Relaxed structures from a DFT study of C on Hf's site in HfO2 (P21/c)

They can include metastable forms and reference structures, such as a clean host or a free molecule. Learned potentials proposed many of the starting structures, and made any amorphous part.

A periodic cell (CHf23O48), relaxed in r2SCAN:
72
Lattice="5.9776 -5.1817 -5.2301 5.9776 5.1817 -5.2301 3.3847 0 10.4407" pbc="T T T"
O 8.39 0.814 -6.994
Hf 10.173 -0.227 -6.801
Hf 7.25 2.412 -6.301
O 8.961 -1.778 -5.944
O 10.79 1.273 -5.253
O 6.128 3.811 -5.25
O 6.232 -1.3 -5.106
O 11.341 -1.235 -5.098
O 8.041 -3.63 -4.285
O 7.999 1.811 -4.341
Hf 9.77 2.722 -4.195
Hf 9.853 -2.294 -4.148
Hf 6.844 0.197 -3.721
Hf 12.009 0.212 -3.683
O 8.593 -0.878 -3.43
O 5.297 1.276 -2.751
O 10.414 1.319 -2.714
O 5.125 -3.753 -2.542
O 5.83 -1.313 -2.523
O 10.904 -1.322 -2.502
O 5.628 3.731 -2.425
O 7.725 -4.227 -2.136
O 12.772 0.931 -1.884
O 2.491 0.863 -1.795
O 7.611 0.867 -1.815
Hf 4.202 -0.219 -1.558
Hf 9.302 -0.224 -1.529
Hf 14.494 -0.224 -1.503
Hf 6.33 -2.771 -1.12
Hf 6.411 2.366 -1.139
O 8.125 -1.755 -0.854
O 8.142 3.521 -0.86
O 3.047 -1.742 -0.788
O 4.857 1.259 -0.123
O 9.964 1.254 -0.125
O 5.368 -1.279 0.081
O 10.406 -1.273 0.121
O 7.235 -3.607 0.611
O 7.175 1.719 0.78
O 12.286 1.669 0.778
Hf 8.863 -2.4 1.04
Hf 8.89 2.797 1.085
Hf 6.011 0.239 1.499
Hf 11.082 0.21 1.543
O 2.583 -0.517 1.716
O 7.654 -0.943 1.797
O 12.751 -0.904 1.833
O 7.715 4.264 1.83
C 2.067 0.647 1.851
O 9.577 -3.866 2.419
O 4.434 1.348 2.482
O 9.49 1.334 2.48
O 9.969 -1.363 2.722
O 4.814 -1.349 2.688
O 10.063 3.841 2.669
O 6.736 0.88 3.379
Hf 8.435 -0.24 3.716
Hf 3.476 -0.259 3.803
Hf 5.59 -2.849 4.146
Hf 10.6 -2.818 4.075
Hf 5.601 2.396 4.154
O 7.222 -1.673 4.443
O 7.181 3.571 4.456
O 9.033 -3.81 4.958
O 4.02 1.235 5.087
O 9.114 1.194 5.104
O 4.505 -1.271 5.33
O 6.346 1.705 6.003
Hf 8.079 -2.484 6.316
Hf 8.077 2.871 6.314
Hf 5.197 0.206 6.748
O 6.872 -0.919 7.041

A periodic cell (CHf23O48, charge +2), relaxed in r2SCAN:
72
Lattice="5.9776 -5.1817 -5.2301 5.9776 5.1817 -5.2301 3.3847 0 10.4407" pbc="T T T"
O 8.432 0.779 -7.024
Hf 10.247 -0.243 -6.839
Hf 7.302 -2.784 -6.364
Hf 7.371 2.264 -6.384
O 8.984 -1.777 -5.968
O 10.782 1.275 -5.272
O 6.201 -1.327 -5.107
O 11.344 -1.237 -5.141
O 6.052 5.017 -5.038
O 7.963 1.855 -4.369
O 8.062 -3.609 -4.286
Hf 9.765 2.737 -4.181
Hf 9.875 -2.308 -4.146
Hf 6.851 0.192 -3.716
Hf 11.961 0.222 -3.742
O 8.605 -0.874 -3.456
O 5.263 1.235 -2.755
O 10.394 1.321 -2.735
O 5.128 -3.757 -2.556
O 5.802 -1.306 -2.515
O 10.939 -1.33 -2.512
O 5.648 3.684 -2.482
O 7.718 -4.245 -2.151
O 12.726 0.918 -1.909
O 2.486 0.871 -1.791
O 7.606 0.852 -1.843
Hf 14.381 -0.201 -1.651
Hf 9.307 -0.233 -1.552
Hf 4.198 -0.212 -1.521
Hf 6.336 -2.768 -1.126
Hf 6.427 2.345 -1.144
O 8.131 -1.754 -0.856
O 8.151 3.482 -0.872
O 3.032 -1.75 -0.795
O 9.959 1.229 -0.141
O 4.857 1.257 -0.115
O 5.358 -1.286 0.098
O 10.445 -1.303 0.086
O 7.239 -3.615 0.599
O 7.175 1.684 0.778
O 12.274 1.651 0.787
Hf 8.863 -2.412 1.022
Hf 8.872 2.748 1.085
Hf 6.01 0.211 1.513
Hf 11.069 0.164 1.491
O 2.619 -0.507 1.698
O 7.671 -0.961 1.817
O 12.738 -0.947 1.833
C 2.074 0.646 1.834
O 7.682 4.248 1.765
O 9.537 -3.88 2.449
O 9.523 1.272 2.455
O 4.458 1.354 2.502
O 4.817 -1.35 2.719
O 10.005 -1.387 2.714
O 10.008 3.79 2.782
O 6.741 0.835 3.413
Hf 8.439 -0.264 3.704
Hf 3.458 -0.267 3.814
Hf 5.614 2.372 4.132
Hf 5.565 -2.843 4.151
O 7.266 -1.751 4.45
O 7.401 3.414 4.451
O 9.063 -3.944 5.059
O 4.044 1.221 5.097
O 9.152 1.289 5.085
O 4.485 -1.295 5.373
O 6.304 1.697 6.054
Hf 8.006 -2.426 6.388
Hf 7.958 2.777 6.374
Hf 5.141 0.18 6.786
O 6.819 -0.932 7.071

A periodic cell (CHf23O48, charge +4), relaxed in r2SCAN:
72
Lattice="5.9776 -5.1817 -5.2301 5.9776 5.1817 -5.2301 3.3847 0 10.4407" pbc="T T T"
O 8.565 0.914 -7.036
Hf 10.064 -0.332 -6.678
Hf 7.286 2.484 -6.323
O 8.931 -1.819 -5.908
O 10.903 1.272 -5.423
O 6.149 3.857 -5.308
O 11.289 -1.349 -5.157
O 6.237 -1.226 -5.187
O 8.046 1.791 -4.379
Hf 9.856 2.611 -4.268
Hf 9.805 -2.405 -4.091
O 7.806 -3.721 -3.834
Hf 12.027 0.063 -3.751
Hf 6.877 0.234 -3.736
O 8.58 -0.917 -3.45
C 6.884 -4.38 -3.307
O 7.199 4.711 -2.998
O 5.742 -3.922 -2.884
O 10.457 1.229 -2.812
O 5.336 1.449 -2.709
O 10.933 -1.386 -2.581
O 5.759 -1.318 -2.576
O 6.057 3.93 -2.532
O 12.806 0.98 -2.034
O 7.624 0.784 -1.823
O 2.484 0.908 -1.793
Hf 4.166 -0.161 -1.561
Hf 9.375 -0.204 -1.583
Hf 14.506 -0.193 -1.569
Hf 6.435 -2.562 -1.129
Hf 6.517 2.273 -1.056
O 8.223 -1.767 -0.865
O 8.21 3.392 -0.886
O 7.483 -4.391 -0.726
O 3.046 -1.625 -0.693
O 10.049 1.272 -0.188
O 4.844 1.205 -0.061
O 5.446 -1.306 0.079
O 10.505 -1.223 0.08
O 7.4 -3.685 0.567
O 12.388 1.658 0.674
O 7.229 1.634 0.766
Hf 9.032 -2.307 1.044
Hf 8.956 2.76 1.049
Hf 5.989 0.195 1.521
Hf 11.209 0.24 1.488
O 7.652 -1.011 1.79
O 7.737 4.221 1.77
O 12.92 -0.932 1.916
O 9.591 -3.816 2.385
O 9.619 1.317 2.44
O 4.343 1.27 2.534
O 4.616 -1.358 2.586
O 10.081 3.865 2.621
O 10.058 -1.301 2.658
O 6.77 0.904 3.319
Hf 8.485 -0.171 3.638
Hf 3.422 -0.21 3.882
Hf 5.601 -2.84 4.044
Hf 10.562 -2.787 3.995
Hf 5.631 2.375 4.124
O 7.215 -1.603 4.395
O 7.185 3.612 4.419
O 9.048 -3.766 4.897
O 4.074 1.278 5.114
O 9.147 1.252 5.062
O 4.526 -1.226 5.27
O 6.402 1.698 5.95
Hf 8.046 -2.324 6.127
Hf 8.094 2.838 6.164
Hf 5.202 0.229 6.724
O 6.859 -0.894 7.037

A periodic cell (CHf23O48, charge -2), relaxed in r2SCAN:
72
Lattice="5.9776 -5.1817 -5.2301 5.9776 5.1817 -5.2301 3.3847 0 10.4407" pbc="T T T"
O 8.345 0.771 -7.012
Hf 10.156 -0.221 -6.774
Hf 7.255 2.385 -6.316
O 8.981 -1.781 -5.951
O 10.864 1.192 -5.306
O 6.121 3.785 -5.267
O 6.264 -1.293 -5.097
O 11.367 -1.272 -5.081
O 8.039 1.677 -4.461
O 8.066 -3.532 -4.21
Hf 9.744 2.77 -4.17
Hf 4.71 -2.465 -4.103
Hf 9.873 -2.321 -4.141
Hf 6.848 0.208 -3.727
Hf 12.015 0.237 -3.713
O 8.602 -0.891 -3.424
C 7.424 -3.444 -3.099
O 5.301 1.313 -2.767
O 10.429 1.329 -2.727
O 4.924 -3.734 -2.53
O 10.903 -1.332 -2.498
O 5.738 -1.234 -2.504
O 5.609 3.755 -2.421
O 7.786 -4.166 -2.068
O 7.636 0.909 -1.852
O 12.78 0.927 -1.882
O 2.462 0.876 -1.797
Hf 4.162 -0.215 -1.547
Hf 9.313 -0.218 -1.54
Hf 14.491 -0.227 -1.51
Hf 6.32 -2.769 -1.198
Hf 6.418 2.383 -1.144
O 8.105 -1.698 -0.851
O 3.036 -1.761 -0.837
O 8.102 3.548 -0.789
O 4.864 1.261 -0.147
O 9.972 1.255 -0.141
O 5.348 -1.273 0.072
O 10.415 -1.267 0.102
O 7.227 -3.558 0.641
O 7.195 1.695 0.759
O 12.291 1.679 0.784
Hf 8.871 -2.414 1.011
Hf 8.887 2.821 1.059
Hf 6.031 0.203 1.481
Hf 11.089 0.212 1.52
O 7.717 -0.916 1.779
O 12.744 -0.91 1.812
O 7.704 4.261 1.843
O 2.741 -1.018 1.884
O 9.558 -3.872 2.408
O 4.489 1.332 2.453
O 9.496 1.34 2.462
O 9.993 -1.38 2.717
O 5.081 -1.342 2.738
O 10.059 3.848 2.654
O 6.786 0.897 3.368
Hf 3.44 -0.331 3.594
Hf 8.455 -0.244 3.699
Hf 5.616 -2.832 4.141
Hf 10.613 -2.808 4.095
Hf 5.597 2.363 4.136
O 7.277 -1.684 4.452
O 7.171 3.576 4.453
O 9.043 -3.816 4.965
O 4.015 1.234 5.043
O 9.092 1.189 5.095
O 4.493 -1.285 5.3
O 6.337 1.7 5.998
Hf 8.06 2.873 6.31
Hf 5.156 0.2 6.701
O 6.84 -0.899 7.014

A periodic cell (CHf23O48, charge -4), relaxed in r2SCAN:
72
Lattice="5.9776 -5.1817 -5.2301 5.9776 5.1817 -5.2301 3.3847 0 10.4407" pbc="T T T"
O 8.307 0.724 -6.956
Hf 10.186 -0.213 -6.723
Hf 7.297 -2.848 -6.328
Hf 7.262 2.38 -6.295
O 9.027 -1.789 -6.008
O 6.119 3.79 -5.271
O 10.866 1.176 -5.215
O 6.301 -1.286 -5.108
O 11.357 -1.288 -5.069
O 8.014 1.734 -4.415
O 8.018 -3.338 -4.304
Hf 9.775 2.775 -4.158
Hf 4.924 -2.641 -4.052
Hf 9.795 -2.341 -4.119
Hf 6.842 0.208 -3.718
Hf 12 0.233 -3.703
O 8.643 -0.791 -3.445
C 7.06 -3.466 -3.286
O 5.302 1.343 -2.76
O 10.424 1.355 -2.683
O 10.9 -1.319 -2.477
O 5.796 -1.169 -2.478
O 5.62 3.774 -2.407
O 4.773 -3.643 -2.346
O 7.543 -4.28 -2.162
O 12.769 0.926 -1.889
O 2.499 0.846 -1.815
O 7.63 0.907 -1.82
Hf 4.183 -0.271 -1.548
Hf 9.332 -0.187 -1.533
Hf 6.434 -2.779 -1.233
Hf 6.384 2.375 -1.124
O 8.178 -1.707 -0.851
O 3.042 -1.793 -0.84
O 8.098 3.509 -0.813
O 4.863 1.235 -0.132
O 9.988 1.266 -0.117
O 5.363 -1.286 0.096
O 10.45 -1.25 0.124
O 7.272 -3.586 0.653
O 12.345 1.642 0.784
O 7.192 1.685 0.774
Hf 8.913 -2.43 1.026
Hf 8.894 2.811 1.047
Hf 6.002 0.184 1.502
Hf 11.116 0.224 1.539
O 2.791 -0.911 1.746
O 7.713 -0.929 1.78
O 12.772 -0.888 1.823
O 7.707 4.25 1.826
O 9.606 -3.906 2.369
O 4.455 1.348 2.458
O 9.502 1.342 2.465
O 9.992 -1.401 2.717
O 5.036 -1.324 2.749
O 10.07 3.831 2.654
O 6.779 0.888 3.378
Hf 3.25 -0.233 3.51
Hf 8.469 -0.271 3.711
Hf 8.515 4.94 3.687
Hf 5.587 2.358 4.134
Hf 5.635 -2.787 4.171
O 7.176 3.564 4.446
O 7.302 -1.689 4.453
O 9.028 -3.832 4.845
O 4.023 1.256 5.021
O 9.084 1.187 5.102
O 4.481 -1.28 5.31
O 6.346 1.714 6
Hf 8.075 2.893 6.321
Hf 5.213 0.159 6.688
O 6.886 -0.917 7.025

A periodic cell (CHf23O48, charge -3, atomic moments summing to 0.7 μB), relaxed in r2SCAN:
72
Lattice="5.9776 -5.1817 -5.2301 5.9776 5.1817 -5.2301 3.3847 0 10.4407" pbc="T T T"
O 8.362 0.781 -7.002
Hf 10.179 -0.217 -6.761
Hf 7.24 -2.844 -6.312
Hf 7.256 2.397 -6.311
O 8.974 -1.777 -5.975
O 10.874 1.187 -5.317
O 6.117 3.796 -5.268
O 6.26 -1.289 -5.089
O 11.33 -1.292 -5.056
O 8.014 1.727 -4.458
O 8.038 -3.573 -4.299
Hf 9.764 2.769 -4.192
Hf 4.712 -2.466 -4.101
Hf 9.747 -2.351 -4.103
Hf 6.845 0.23 -3.726
Hf 11.99 0.222 -3.726
O 8.64 -0.74 -3.479
C 7.649 -3.269 -3.038
O 5.282 1.321 -2.76
O 10.43 1.345 -2.732
O 4.985 -3.736 -2.557
O 10.87 -1.336 -2.469
O 5.744 -1.226 -2.509
O 5.61 3.756 -2.408
O 7.784 -4.227 -2.04
O 12.756 0.914 -1.876
O 2.469 0.862 -1.807
O 7.611 0.921 -1.84
Hf 4.181 -0.225 -1.541
Hf 9.307 -0.193 -1.543
Hf 14.478 -0.225 -1.505
Hf 6.411 -2.79 -1.253
Hf 6.385 2.388 -1.114
O 3.044 -1.768 -0.859
O 8.12 -1.652 -0.806
O 8.089 3.53 -0.779
O 4.856 1.245 -0.137
O 9.968 1.262 -0.144
O 5.358 -1.277 0.07
O 10.429 -1.261 0.128
O 7.234 -3.561 0.66
O 7.194 1.686 0.773
O 12.277 1.694 0.791
Hf 8.88 -2.407 1.03
Hf 8.88 2.82 1.061
Hf 6.014 0.195 1.488
Hf 11.094 0.214 1.53
O 7.717 -0.917 1.801
O 12.757 -0.89 1.809
O 7.694 4.259 1.845
O 2.777 -1.013 1.853
O 9.558 -3.88 2.421
O 4.493 1.307 2.462
O 9.504 1.34 2.467
O 9.996 -1.386 2.736
O 5.087 -1.341 2.742
O 10.051 3.85 2.653
O 6.789 0.902 3.38
Hf 3.391 -0.319 3.581
Hf 8.457 -0.245 3.704
Hf 5.611 -2.819 4.138
Hf 5.579 2.363 4.136
O 7.273 -1.681 4.451
O 7.169 3.565 4.451
O 9.004 -3.811 4.963
O 4.023 1.243 5.058
O 9.087 1.196 5.097
O 4.478 -1.279 5.301
O 6.338 1.713 6.009
Hf 8.065 2.887 6.314
Hf 5.157 0.204 6.7
O 6.84 -0.895 7.008

A periodic cell (CHf23O48, charge -1, atomic moments summing to 0.7 μB), relaxed in r2SCAN:
72
Lattice="5.9776 -5.1817 -5.2301 5.9776 5.1817 -5.2301 3.3847 0 10.4407" pbc="T T T"
O 8.394 0.808 -7
Hf 10.179 -0.226 -6.789
Hf 7.257 -2.857 -6.325
Hf 7.254 2.401 -6.317
O 8.974 -1.767 -5.959
O 10.801 1.277 -5.263
O 6.126 3.798 -5.272
O 6.239 -1.307 -5.104
O 11.342 -1.241 -5.1
O 8.127 -3.626 -4.35
O 8.009 1.794 -4.371
Hf 9.744 2.797 -4.188
Hf 9.826 -2.333 -4.142
Hf 6.858 0.195 -3.732
Hf 11.987 0.224 -3.697
O 8.599 -0.879 -3.432
O 5.304 1.271 -2.768
O 10.405 1.347 -2.725
O 5.109 -3.758 -2.554
O 5.845 -1.325 -2.527
O 10.902 -1.312 -2.497
O 5.622 3.72 -2.429
O 7.747 -4.204 -2.141
O 12.761 0.932 -1.888
O 2.515 0.854 -1.819
O 7.617 0.873 -1.829
Hf 4.227 -0.232 -1.565
Hf 9.307 -0.223 -1.533
Hf 14.486 -0.223 -1.524
Hf 6.367 -2.82 -1.148
Hf 6.421 2.367 -1.14
O 8.147 3.516 -0.867
O 3.046 -1.74 -0.814
O 8.132 -1.736 -0.842
O 4.886 1.25 -0.142
O 9.969 1.252 -0.134
O 5.377 -1.281 0.074
O 10.421 -1.271 0.119
O 7.248 -3.609 0.617
O 7.196 1.712 0.771
O 12.285 1.673 0.776
Hf 8.881 -2.405 1.041
Hf 8.897 2.812 1.064
Hf 6.025 0.229 1.489
Hf 11.092 0.205 1.538
O 2.677 -0.55 1.716
C 1.849 0.545 1.747
O 7.676 -0.945 1.794
O 12.765 -0.902 1.819
O 7.705 4.266 1.818
O 9.591 -3.878 2.416
O 9.503 1.336 2.467
O 4.487 1.359 2.476
O 9.991 -1.381 2.725
O 4.863 -1.336 2.699
O 10.063 3.841 2.657
O 6.771 0.884 3.371
Hf 8.455 -0.26 3.707
Hf 3.432 -0.214 3.73
Hf 5.582 -2.831 4.136
Hf 5.611 2.386 4.134
O 7.232 -1.677 4.438
O 7.182 3.577 4.449
O 9.02 -3.821 4.947
O 4.029 1.248 5.071
O 9.123 1.185 5.09
O 4.499 -1.26 5.314
O 6.356 1.698 5.99
Hf 8.086 -2.491 6.313
Hf 8.074 2.867 6.303
Hf 5.204 0.199 6.728
O 6.883 -0.925 7.027

A periodic cell (CHf23O48, charge +1, atomic moments summing to 0.9 μB), relaxed in r2SCAN:
72
Lattice="5.9776 -5.1817 -5.2301 5.9776 5.1817 -5.2301 3.3847 0 10.4407" pbc="T T T"
O 8.481 0.852 -7.031
Hf 10.087 -0.261 -6.69
Hf 7.275 2.435 -6.329
O 8.966 -1.829 -5.901
O 10.836 1.248 -5.359
O 6.292 -1.269 -5.136
O 11.358 -1.255 -5.128
O 8.04 1.725 -4.436
Hf 9.748 2.802 -4.17
Hf 9.936 -2.305 -4.114
Hf 6.874 0.229 -3.722
Hf 12.032 0.271 -3.713
O 8.582 -0.945 -3.436
C 6.606 -4.891 -2.777
O 5.471 -3.946 -2.689
O 10.409 1.343 -2.746
O 5.362 1.506 -2.734
O 5.771 -1.333 -2.525
O 10.939 -1.293 -2.542
O 5.981 4.175 -2.487
O 12.753 0.924 -1.87
O 7.624 0.844 -1.823
O 2.477 0.896 -1.788
O 7.415 -4.504 -1.679
Hf 9.354 -0.196 -1.555
Hf 14.485 -0.199 -1.559
Hf 4.178 -0.192 -1.549
Hf 6.515 2.39 -1.103
Hf 6.401 -2.714 -1.041
O 8.181 -1.758 -0.882
O 3.063 -1.727 -0.841
O 8.225 3.426 -0.842
O 4.863 1.278 -0.119
O 10.024 1.27 -0.133
O 5.367 -1.245 0.084
O 10.46 -1.226 0.082
O 7.178 -3.4 0.788
O 7.19 1.736 0.758
O 12.364 1.701 0.786
Hf 8.907 -2.349 1.028
Hf 8.933 2.823 1.062
O 1.244 0.437 1.309
Hf 6.007 0.227 1.497
Hf 11.156 0.236 1.496
O 2.819 -0.83 1.833
O 7.732 -0.837 1.753
O 7.737 4.318 1.774
O 12.844 -0.933 1.892
O 9.579 -3.829 2.376
O 4.41 1.373 2.477
O 9.582 1.351 2.466
O 10.084 3.874 2.628
O 5.012 -1.319 2.73
O 10.021 -1.317 2.67
O 6.766 0.935 3.35
Hf 3.415 -0.236 3.687
Hf 8.451 -0.174 3.661
Hf 10.574 -2.776 3.974
Hf 5.607 -2.798 4.12
Hf 5.577 2.4 4.125
O 7.285 -1.64 4.431
O 7.159 3.605 4.424
O 9.039 -3.749 4.884
O 9.106 1.206 5.094
O 3.999 1.272 5.058
O 9.486 3.788 5.099
O 4.524 -1.242 5.3
O 6.348 1.723 5.962
Hf 8.102 -2.382 6.225
Hf 8.054 2.866 6.195
Hf 5.18 0.214 6.695
O 6.907 -0.834 6.995

A periodic cell (CHf23O48, charge +3, atomic moments summing to 0.9 μB), relaxed in r2SCAN:
72
Lattice="5.9776 -5.1817 -5.2301 5.9776 5.1817 -5.2301 3.3847 0 10.4407" pbc="T T T"
O 8.456 0.774 -7.044
Hf 10.279 -0.226 -6.874
Hf 7.346 -2.721 -6.371
Hf 7.379 2.233 -6.384
O 9.012 -1.763 -6.003
O 10.778 1.286 -5.291
O 11.349 -1.228 -5.166
O 6.209 -1.371 -5.097
O 6.086 5.05 -4.968
O 7.963 1.839 -4.376
O 8.049 -3.588 -4.287
Hf 9.758 2.739 -4.181
Hf 9.895 -2.307 -4.146
Hf 11.938 0.237 -3.772
Hf 6.864 0.181 -3.702
O 8.611 -0.884 -3.462
O 5.257 1.22 -2.734
O 10.391 1.323 -2.745
O 5.152 -3.743 -2.583
O 5.785 -1.288 -2.503
O 10.951 -1.329 -2.522
O 5.674 3.678 -2.526
O 7.736 -4.214 -2.141
O 7.614 0.854 -1.85
O 12.712 0.91 -1.926
O 2.46 0.868 -1.762
Hf 14.318 -0.257 -1.732
Hf 9.315 -0.235 -1.557
Hf 4.186 -0.201 -1.492
Hf 6.433 2.345 -1.151
Hf 6.342 -2.75 -1.126
O 8.158 3.473 -0.881
O 3.009 -1.743 -0.785
O 8.127 -1.737 -0.847
O 9.975 1.23 -0.146
O 4.853 1.268 -0.105
O 5.346 -1.277 0.105
O 10.451 -1.305 0.077
O 7.233 -3.603 0.601
O 12.303 1.648 0.773
O 7.179 1.676 0.768
Hf 8.858 -2.408 1.023
Hf 8.881 2.719 1.065
Hf 6.009 0.212 1.519
Hf 11.09 0.159 1.475
O 2.615 -0.484 1.702
O 7.675 4.245 1.727
O 7.671 -0.96 1.827
O 12.78 -0.928 1.789
C 2.084 0.675 1.847
O 9.51 -3.869 2.496
O 9.535 1.265 2.451
O 4.462 1.362 2.512
O 10.029 -1.373 2.702
O 4.816 -1.347 2.724
O 9.99 3.788 2.809
O 6.744 0.839 3.422
Hf 8.436 -0.263 3.694
Hf 3.457 -0.268 3.823
Hf 5.568 -2.836 4.142
Hf 5.597 2.368 4.137
O 7.283 -1.76 4.455
O 7.42 3.404 4.469
O 9.001 -4.078 5.085
O 4.03 1.22 5.116
O 9.146 1.266 5.097
O 4.488 -1.297 5.385
O 6.27 1.688 6.074
Hf 7.971 -2.364 6.419
Hf 7.937 2.702 6.396
Hf 5.103 0.183 6.812
O 6.793 -0.915 7.093

A periodic cell (CHf23O48, charge -3, atomic moments summing to 0.6 μB), relaxed in r2SCAN:
72
Lattice="5.9776 -5.1817 -5.2301 5.9776 5.1817 -5.2301 3.3847 0 10.4407" pbc="T T T"
O 8.361 0.752 -6.993
Hf 10.207 -0.214 -6.797
Hf 7.243 -2.835 -6.296
Hf 7.267 2.379 -6.296
O 8.968 -1.691 -5.956
O 10.826 1.229 -5.255
O 6.117 3.776 -5.256
O 6.227 -1.302 -5.08
O 11.362 -1.233 -5.088
O 8.247 -3.692 -4.495
O 7.994 1.76 -4.343
Hf 9.817 -2.325 -4.17
Hf 9.775 2.745 -4.16
Hf 4.672 -2.447 -4.066
Hf 6.814 0.176 -3.677
Hf 11.997 0.231 -3.668
O 8.563 -0.93 -3.389
O 5.3 1.274 -2.751
O 10.383 1.321 -2.71
O 5.057 -3.756 -2.562
O 5.819 -1.34 -2.498
O 10.894 -1.317 -2.492
O 5.613 3.718 -2.432
O 2.525 1.036 -1.96
O 7.62 0.852 -1.811
O 12.706 0.885 -1.794
O 7.616 -4.237 -1.636
Hf 9.305 -0.238 -1.512
Hf 14.482 -0.211 -1.483
Hf 4.048 -0.19 -1.392
Hf 6.368 -2.831 -1.121
Hf 6.438 2.371 -1.149
O 3.127 -1.977 -0.894
O 8.179 3.45 -0.901
O 8.119 -1.694 -0.774
O 4.968 1.332 -0.136
O 9.958 1.259 -0.122
O 5.339 -1.251 0.138
O 10.435 -1.255 0.128
C 2.71 0.18 0.464
O 7.212 1.729 0.797
O 12.246 1.724 0.82
O 7.127 -3.409 0.874
Hf 8.861 -2.381 1.078
Hf 8.904 2.826 1.061
Hf 5.997 0.228 1.498
Hf 11.096 0.219 1.542
O 2.733 -0.636 1.581
O 7.705 -0.862 1.81
O 12.767 -0.895 1.794
O 7.734 4.318 1.803
O 9.546 -3.879 2.44
O 4.454 1.359 2.473
O 9.506 1.359 2.483
O 4.889 -1.355 2.709
O 9.974 -1.372 2.74
O 10.072 3.86 2.688
O 6.751 0.891 3.382
Hf 3.245 -0.118 3.638
Hf 8.438 -0.239 3.716
Hf 5.546 -2.787 4.143
Hf 5.583 2.378 4.136
O 7.227 -1.666 4.45
O 7.189 3.543 4.425
O 9.01 -3.808 4.979
O 9.101 1.176 5.109
O 4 1.271 5.079
O 4.469 -1.243 5.316
O 6.357 1.69 5.947
Hf 8.075 2.846 6.312
Hf 5.169 0.219 6.7
O 6.829 -0.902 7.07

A periodic cell (CHf23O48, charge -4), relaxed in r2SCAN:
72
Lattice="5.9776 -5.1817 -5.2301 5.9776 5.1817 -5.2301 3.3847 0 10.4407" pbc="T T T"
O 8.351 0.763 -6.975
Hf 10.173 -0.246 -6.727
Hf 7.235 -2.884 -6.254
Hf 7.239 2.382 -6.296
O 8.958 -1.797 -5.978
O 10.83 1.168 -5.297
O 6.093 3.787 -5.262
O 6.227 -1.3 -5.07
O 11.332 -1.302 -5.053
O 7.967 1.764 -4.424
O 7.895 -3.531 -4.317
Hf 9.752 2.759 -4.175
Hf 4.688 -2.488 -4.083
Hf 9.632 -2.435 -4.045
Hf 6.834 0.219 -3.707
Hf 11.944 0.19 -3.72
O 8.654 -0.664 -3.511
C 7.851 -3.122 -2.929
O 5.249 1.305 -2.738
O 10.404 1.338 -2.713
O 5.002 -3.765 -2.56
O 5.72 -1.242 -2.503
O 10.844 -1.358 -2.438
O 5.6 3.735 -2.403
O 7.809 -4.214 -1.96
O 12.714 0.876 -1.854
O 2.447 0.825 -1.788
O 7.575 0.901 -1.817
Hf 4.173 -0.249 -1.52
Hf 9.275 -0.222 -1.54
Hf 14.446 -0.241 -1.499
Hf 6.432 -2.822 -1.263
Hf 6.343 2.374 -1.083
O 3.03 -1.794 -0.854
O 8.079 3.49 -0.778
O 8.078 -1.618 -0.727
O 4.828 1.218 -0.115
O 9.945 1.23 -0.13
O 5.333 -1.291 0.089
O 10.417 -1.292 0.157
O 7.208 -3.582 0.699
O 7.181 1.656 0.791
O 12.242 1.678 0.82
Hf 8.858 -2.427 1.061
Hf 8.86 2.796 1.073
Hf 6.002 0.164 1.508
Hf 11.075 0.183 1.555
O 2.785 -0.986 1.841
O 12.748 -0.903 1.823
O 7.701 -0.948 1.851
O 7.671 4.235 1.851
O 9.537 -3.91 2.44
O 4.528 1.255 2.488
O 9.491 1.318 2.483
O 10.029 3.826 2.665
O 5.076 -1.374 2.758
O 9.982 -1.409 2.763
O 6.794 0.885 3.41
Hf 3.361 -0.325 3.594
Hf 8.444 -0.277 3.734
Hf 5.557 2.339 4.145
Hf 5.582 -2.845 4.152
O 7.24 -1.701 4.475
O 7.149 3.539 4.465
O 8.928 -3.827 4.958
O 4.014 1.224 5.084
O 9.072 1.182 5.115
O 4.456 -1.3 5.321
O 6.324 1.693 6.031
Hf 8.048 2.869 6.329
Hf 5.137 0.185 6.719
O 6.816 -0.919 7.024
